Relaxed structures: Ba2Au4AgZn3

In Ba2Au4AgZn3, one Ba atom in 6 was replaced by K or Sr. All runs used one cell of 30 atoms, in which the atoms and the lattice relaxed.

Ba2Au4AgZn3 (C222), relaxed in r2SCAN:
{"group": "C222", "cell": {"a": 6.683, "b": 6.758, "c": 10.253}, "sites": [["Ag", "2a", 0, 0, 0], ["Au", "2c", 0, 0.5, 0.5], ["Au", "2d", 0, 0, 0.5], ["Au", "4k", 0.25, 0.25, 0.1366], ["Ba", "4k", 0.25, 0.25, 0.7473], ["Zn", "2b", 0, 0.5, 0], ["Zn", "4k", 0.25, 0.25, 0.3897]]}

K substituting for Ba in Ba2Au4AgZn3 (C222), 1 in 6, relaxed in r2SCAN:
30
Lattice="-4.7624 -4.7533 0 0 0 -10.2672 9.4502 -4.6784 0" pbc="T T T"
Zn 2.356 -2.352 -10.261
Ag 4.715 -9.355 -10.244
Zn 2.432 -7.06 -10.238
Zn 6.968 -7.075 -10.238
Ag 4.685 -4.78 -10.244
Au 7.081 -4.691 -8.894
Au -2.371 -4.767 -8.847
Au 2.321 -4.689 -8.847
Ba 4.746 -2.358 -7.691
Ba -0.033 -2.345 -7.691
K 4.7 -7.067 -7.647
Zn -2.409 -4.726 -6.268
Zn 2.359 -4.731 -6.268
Zn 7.081 -4.691 -6.308
Au 2.315 -7.095 -5.132
Au -0.025 -4.728 -5.139
Au 4.728 -4.685 -5.134
Au -2.365 -2.361 -5.132
Au 2.356 -2.352 -5.136
Au -0.016 -0.018 -5.134
Zn 4.7 -7.067 -4.074
Zn -0.042 -7.087 -3.974
Zn -0.008 -2.37 -3.974
Ba -2.389 -4.743 -2.597
Ba 2.339 -4.714 -2.597
Ba 7.081 -4.691 -2.579
Au 4.7 -7.067 -1.494
Au 4.738 -2.377 -1.372
Au -0.026 -2.326 -1.372
Ag -0.025 -4.728 -0.018

K substituting for Ba in Ba2Au4AgZn3 (C222), 1 in 6, relaxed in PBEsol:
30
Lattice="-4.6676 -4.6617 0 0 0 -10.2689 9.3031 -4.6294 0" pbc="T T T"
Zn 2.323 -2.32 -10.268
Ag 4.711 -9.186 -10.249
Zn 6.864 -7.016 -10.247
Zn 2.417 -6.915 -10.247
Ag 4.571 -4.745 -10.249
Au 6.975 -4.635 -8.972
Au -2.299 -4.695 -8.807
Au 2.277 -4.607 -8.807
Ba -0.023 -2.305 -7.699
Ba 4.669 -2.335 -7.699
K 4.641 -6.966 -7.643
Zn 6.975 -4.635 -6.415
Zn 2.353 -4.681 -6.255
Zn -2.375 -4.62 -6.255
Au 2.265 -7.03 -5.131
Au 7.017 -6.901 -5.131
Au -0.011 -4.651 -5.137
Au 9.244 -4.677 -5.132
Au 4.705 -4.592 -5.132
Au 2.323 -2.32 -5.135
Zn 4.641 -6.966 -4.097
Zn -0.035 -6.957 -3.918
Zn 0.014 -2.345 -3.918
Ba -2.335 -4.657 -2.609
Ba 2.314 -4.645 -2.609
Ba 6.975 -4.635 -2.551
Au 4.641 -6.966 -1.543
Au 4.675 -2.363 -1.348
Au -0.029 -2.277 -1.348
Ag -0.011 -4.651 -0.019

Sr substituting for Ba in Ba2Au4AgZn3 (C222), 1 in 6, relaxed in r2SCAN:
30
Lattice="-4.752 -4.7383 0 0 0 -10.2812 9.4337 -4.6677 0" pbc="T T T"
Ag 4.637 -9.303 -10.252
Ag 4.75 -4.794 -10.252
Ag -0.023 -4.715 -10.273
Zn 2.353 -2.346 -10.268
Zn 2.441 -7.104 -10.234
Zn 6.946 -6.993 -10.234
Au -2.416 -4.684 -8.89
Au 2.369 -4.746 -8.89
Au 7.069 -4.679 -8.805
Ba -0.02 -2.348 -7.714
Ba 4.725 -2.343 -7.714
Sr 4.693 -7.049 -7.601
Zn -2.379 -4.733 -6.314
Zn 2.332 -4.697 -6.314
Zn 7.069 -4.679 -6.255
Au 2.309 -7.041 -5.17
Au 4.683 -4.669 -5.178
Au -2.356 -2.388 -5.17
Au 0.022 -0.022 -5.178
Au -0.023 -4.715 -5.147
Au 2.353 -2.346 -5.143
Zn 4.693 -7.049 -4.096
Zn -0.038 -7.069 -3.971
Zn -0.009 -2.361 -3.971
Ba -2.381 -4.728 -2.579
Ba 2.334 -4.702 -2.579
Ba 7.069 -4.679 -2.627
Au 4.693 -7.049 -1.532
Au 4.745 -2.379 -1.356
Au -0.04 -2.312 -1.356

Sr substituting for Ba in Ba2Au4AgZn3 (C222), 1 in 6, relaxed in PBEsol:
30
Lattice="-4.6295 -4.6157 0 0 0 -10.3231 9.2803 -4.6369 0" pbc="T T T"
Ag 4.55 -9.056 -10.296
Zn 2.488 -7.017 -10.287
Zn 6.807 -6.865 -10.287
Ag 4.745 -4.826 -10.296
Ag 0.007 -4.623 -10.32
Zn 2.322 -2.315 -10.315
Au 2.377 -4.676 -8.965
Au -2.363 -4.57 -8.965
Au 6.962 -4.633 -8.746
Ba -0.014 -2.294 -7.783
Ba 4.657 -2.336 -7.783
Sr 4.647 -6.941 -7.589
Zn -2.274 -4.655 -6.42
Zn 2.288 -4.591 -6.42
Zn 6.962 -4.633 -6.214
Au 2.232 -6.862 -5.186
Au 0.007 -4.623 -5.161
Au 4.566 -4.532 -5.195
Au -2.218 -2.384 -5.186
Au 2.322 -2.315 -5.155
Au 0.078 -0.098 -5.195
Zn 4.647 -6.941 -4.215
Zn -0.026 -6.899 -3.881
Zn 0.04 -2.347 -3.881
Ba 6.962 -4.633 -2.686
Ba -2.309 -4.616 -2.557
Ba 2.323 -4.629 -2.557
Au 4.647 -6.941 -1.675
Au 4.7 -2.405 -1.301
Au -0.057 -2.225 -1.301
